Computed properties of PtPd3P (C2/m)

The starting structure is a calculated one from the Alexandria database (agm003715176).

Method
We optimised the atoms and lattice with plane-wave r2SCAN in VASP, keeping the symmetry. We then ran the hybrid HSE06 (VASP) on the result. For comparison we relaxed it with PBEsol (GPAW) and the machine-learned potential PET-MAD-S 1.6.

Computing times, on virtual CPUs of a shared Intel Xeon server
Method | k-points | One run
r2SCAN (VASP) | 6×6×6 | not given
r2SCAN (GPAW) | 6×6×6 | 5.6 min on 8 CPUs
PBEsol (GPAW) | 6×6×6 | 2.4 min on 8 CPUs
SCAN (VASP) | 6×6×6 | not given
mBEEF (VASP) | 6×6×6 | not given
HSE06 (VASP) | 6×6×6 | not given
PET-MAD-S 1.6 | n/a | under 1 s on 1 CPU
One run is the wall time to compute the 10-atom cell from scratch, at fixed geometry with those k-points, plus any analysis of its bands, orbitals and charges, which differs between methods. HSE06 (VASP) takes its exact exchange from every second k-point along each axis.

The formation energy's elemental references include orthorhombic P. HSE06 tends to make a metal's bands too wide and its moments too large, so a GGA is often nearer to measurement. The density of states is a broadened average over interpolated bands, and can be 20% or more from the value at the Fermi level itself. The k-mesh alone can make changes of about 3% in the density of states, so its trend here is hardly resolved.

Structure
Monoclinic, C2/m (No. 12), with a = 7.809 Å, b = 7.866 Å, c = 5.308 Å, β = 111.7°
P 4i (0.749, 0, 0.009)
Pd 4i (0.073, 0, 0.284), 8j (0.320, 0.251, 0.282)
Pt 4i (0.568, 0, 0.286)

Properties
Method | Formation energy (eV/atom) | Volume per atom (Å³) | Bulk modulus (GPa) | Density of states at E_F (states/eV per atom)
r2SCAN | −0.411 | 15.15 | n/a | 0.40
HSE06 | n/a | n/a | n/a | 0.27
PBEsol | −0.399 | 14.84 | n/a | 0.43
PET-MAD-S 1.6 | −0.398 | 15.19 | 162 | n/a

It has no band gap in r2SCAN, and the states at the Fermi level are mainly Pd d. It has none in HSE06 either.

Stability
At 0 K, PET-MAD-S 1.6 finds no imaginary vibration in a supercell of 80 atoms.